Relaxed structures: TaWS2Se2

Biaxial strain was applied to TaWS2Se2 in the (0001) plane. Positive strain is tensile. The atoms and the rest of the lattice relaxed, so that the only stress is the imposed one.

TaWS2Se2 (P3m1), relaxed in r2SCAN+D3(BJ) (VASP):
{"group": "P3m1", "cell": {"a": 3.31, "c": 12.618}, "sites": [["S", "1a", 0, 0, 0.3725], ["S", "1c", "2/3", "1/3", 0.8774], ["Se", "1a", 0, 0, 0.1212], ["Se", "1c", "2/3", "1/3", 0.6191], ["Ta", "1a", 0, 0, 0.7559], ["W", "1c", "2/3", "1/3", 0.2539]]}

TaWS2Se2 (P3m1), -1.2% biaxial strain in the (0001) plane, relaxed in r2SCAN+D3(BJ) (VASP):
{"group": "P3m1", "cell": {"a": 3.27, "c": 12.667}, "sites": [["S", "1a", 0, 0, 0.3731], ["S", "1c", "2/3", "1/3", 0.878], ["Se", "1a", 0, 0, 0.1206], ["Se", "1c", "2/3", "1/3", 0.6186], ["Ta", "1a", 0, 0, 0.7559], ["W", "1c", "2/3", "1/3", 0.2538]]}

TaWS2Se2 (P3m1), -1.2% biaxial strain in the (0001) plane, relaxed in PBE+D3(BJ) (VASP):
{"group": "P3m1", "cell": {"a": 3.25, "c": 12.392}, "sites": [["S", "1a", 0, 0, 0.377], ["S", "1c", "2/3", "1/3", 0.8824], ["Se", "1a", 0, 0, 0.1161], ["Se", "1c", "2/3", "1/3", 0.6142], ["Ta", "1a", 0, 0, 0.7562], ["W", "1c", "2/3", "1/3", 0.2541]]}

TaWS2Se2 (P3m1), +1.2% biaxial strain in the (0001) plane, relaxed in r2SCAN+D3(BJ) (VASP):
{"group": "P3m1", "cell": {"a": 3.35, "c": 12.575}, "sites": [["S", "1a", 0, 0, 0.372], ["S", "1c", "2/3", "1/3", 0.8766], ["Se", "1a", 0, 0, 0.1219], ["Se", "1c", "2/3", "1/3", 0.6196], ["Ta", "1a", 0, 0, 0.7559], ["W", "1c", "2/3", "1/3", 0.254]]}

TaWS2Se2 (P3m1), +1.2% biaxial strain in the (0001) plane, relaxed in PBE+D3(BJ) (VASP):
{"group": "P3m1", "cell": {"a": 3.329, "c": 12.316}, "sites": [["S", "1a", 0, 0, 0.3757], ["S", "1c", "2/3", "1/3", 0.8807], ["Se", "1a", 0, 0, 0.1177], ["Se", "1c", "2/3", "1/3", 0.6154], ["Ta", "1a", 0, 0, 0.7562], ["W", "1c", "2/3", "1/3", 0.2543]]}

TaWS2Se2 (P3m1), +2.4% biaxial strain in the (0001) plane, relaxed in r2SCAN+D3(BJ) (VASP):
{"group": "P3m1", "cell": {"a": 3.389, "c": 12.53}, "sites": [["S", "1a", 0, 0, 0.3715], ["S", "1c", "2/3", "1/3", 0.8758], ["Se", "1a", 0, 0, 0.1226], ["Se", "1c", "2/3", "1/3", 0.62], ["Ta", "1a", 0, 0, 0.7558], ["W", "1c", "2/3", "1/3", 0.2542]]}

TaWS2Se2 (P3m1), +2.4% biaxial strain in the (0001) plane, relaxed in PBE+D3(BJ) (VASP):
{"group": "P3m1", "cell": {"a": 3.369, "c": 12.274}, "sites": [["S", "1a", 0, 0, 0.3751], ["S", "1c", "2/3", "1/3", 0.8799], ["Se", "1a", 0, 0, 0.1185], ["Se", "1c", "2/3", "1/3", 0.6158], ["Ta", "1a", 0, 0, 0.7561], ["W", "1c", "2/3", "1/3", 0.2545]]}

TaWS2Se2 (P3m1), +2.4% biaxial strain in the (0001) plane, other dimensions held, relaxed in r2SCAN+D3(BJ) (VASP):
{"group": "P3m1", "cell": {"a": 3.389, "c": 12.624}, "sites": [["S", "1a", 0, 0, 0.3708], ["S", "1c", "2/3", "1/3", 0.8749], ["Se", "1a", 0, 0, 0.1235], ["Se", "1c", "2/3", "1/3", 0.6208], ["Ta", "1a", 0, 0, 0.7557], ["W", "1c", "2/3", "1/3", 0.2542]]}

TaWS2Se2 (P3m1), +2.4% biaxial strain in the (0001) plane, other dimensions held, relaxed in PBE+D3(BJ) (VASP):
{"group": "P3m1", "cell": {"a": 3.369, "c": 12.353}, "sites": [["S", "1a", 0, 0, 0.3743], ["S", "1c", "2/3", "1/3", 0.8792], ["Se", "1a", 0, 0, 0.1191], ["Se", "1c", "2/3", "1/3", 0.6167], ["Ta", "1a", 0, 0, 0.7562], ["W", "1c", "2/3", "1/3", 0.2544]]}
